Relaxed structures: Hg6S2SeTe3

Biaxial strain was applied to Hg6S2SeTe3 in the (001) plane. Positive strain is tensile. Indices refer to the conventional cell of the ordered crystal (Cm). The atoms and the rest of the lattice relaxed, so that the only stress is the imposed one.

Hg6S2SeTe3 (Cm), -2% biaxial strain in the (001) plane, relaxed in LDA (VASP):
{"group": "Cm", "cell": {"a": 15.845, "b": 4.287, "c": 10.645, "beta": 105.36}, "sites": [["Hg", "2a", 0.06, 0, 0.5915], ["Hg", "2a", 0.1276, 0, 0.2391], ["Hg", "2a", 0.222, 0.5, 0.9711], ["Hg", "2a", 0.2689, 0.5, 0.57], ["Hg", "2a", 0.3896, 0, 0.2649], ["Hg", "2a", 0.4365, 0, 0.8703], ["S", "2a", 0.1839, 0, 0.4836], ["S", "2a", 0.2395, 0, 0.1024], ["Se", "2a", 0.3366, 0.5, 0.8226], ["Te", "2a", 0.0197, 0.5, 0.1406], ["Te", "2a", 0.0753, 0.5, 0.761], ["Te", "2a", 0.3944, 0.5, 0.4289]]}

Hg6S2SeTe3 (Cm), -1% biaxial strain in the (001) plane, relaxed in LDA (VASP):
{"group": "Cm", "cell": {"a": 16.007, "b": 4.331, "c": 10.529, "beta": 105.54}, "sites": [["Hg", "2a", 0.0611, 0, 0.5917], ["Hg", "2a", 0.1271, 0, 0.2361], ["Hg", "2a", 0.2223, 0.5, 0.9692], ["Hg", "2a", 0.2685, 0.5, 0.5681], ["Hg", "2a", 0.388, 0, 0.2653], ["Hg", "2a", 0.4362, 0, 0.8716], ["S", "2a", 0.1847, 0, 0.4846], ["S", "2a", 0.2391, 0, 0.101], ["Se", "2a", 0.3382, 0.5, 0.8239], ["Te", "2a", 0.0197, 0.5, 0.1442], ["Te", "2a", 0.074, 0.5, 0.7607], ["Te", "2a", 0.3951, 0.5, 0.4296]]}

Hg6S2SeTe3 (Cm), +1% biaxial strain in the (001) plane, relaxed in LDA (VASP):
{"group": "Cm", "cell": {"a": 16.33, "b": 4.419, "c": 10.295, "beta": 105.92}, "sites": [["Hg", "2a", 0.0625, 0, 0.5914], ["Hg", "2a", 0.1265, 0, 0.2308], ["Hg", "2a", 0.2225, 0.5, 0.9646], ["Hg", "2a", 0.268, 0.5, 0.5651], ["Hg", "2a", 0.3849, 0, 0.2652], ["Hg", "2a", 0.4362, 0, 0.8752], ["S", "2a", 0.1862, 0, 0.4875], ["S", "2a", 0.238, 0, 0.0973], ["Se", "2a", 0.3414, 0.5, 0.8274], ["Te", "2a", 0.0207, 0.5, 0.1525], ["Te", "2a", 0.0715, 0.5, 0.7592], ["Te", "2a", 0.3957, 0.5, 0.4298]]}

Hg6S2SeTe3 (Cm), +2% biaxial strain in the (001) plane, relaxed in LDA (VASP):
{"group": "Cm", "cell": {"a": 16.492, "b": 4.462, "c": 10.172, "beta": 106.12}, "sites": [["Hg", "2a", 0.0631, 0, 0.5911], ["Hg", "2a", 0.1263, 0, 0.2283], ["Hg", "2a", 0.2224, 0.5, 0.9618], ["Hg", "2a", 0.2679, 0.5, 0.5639], ["Hg", "2a", 0.3831, 0, 0.2649], ["Hg", "2a", 0.4362, 0, 0.8775], ["S", "2a", 0.187, 0, 0.4892], ["S", "2a", 0.2373, 0, 0.095], ["Se", "2a", 0.343, 0.5, 0.8296], ["Te", "2a", 0.0215, 0.5, 0.1572], ["Te", "2a", 0.0702, 0.5, 0.7582], ["Te", "2a", 0.3959, 0.5, 0.4295]]}

Hg6S2SeTe3 (Cm), +2% biaxial strain in the (001) plane, other dimensions held, relaxed in LDA (VASP):
{"group": "Cm", "cell": {"a": 16.492, "b": 4.462, "c": 10.429, "beta": 106.03}, "sites": [["Hg", "2a", 0.0636, 0, 0.5934], ["Hg", "2a", 0.1258, 0, 0.2303], ["Hg", "2a", 0.2231, 0.5, 0.9632], ["Hg", "2a", 0.2688, 0.5, 0.5635], ["Hg", "2a", 0.3834, 0, 0.2657], ["Hg", "2a", 0.4365, 0, 0.8773], ["S", "2a", 0.1857, 0, 0.4868], ["S", "2a", 0.2375, 0, 0.0972], ["Se", "2a", 0.3415, 0.5, 0.8257], ["Te", "2a", 0.0198, 0.5, 0.1534], ["Te", "2a", 0.0714, 0.5, 0.7598], ["Te", "2a", 0.3968, 0.5, 0.4298]]}
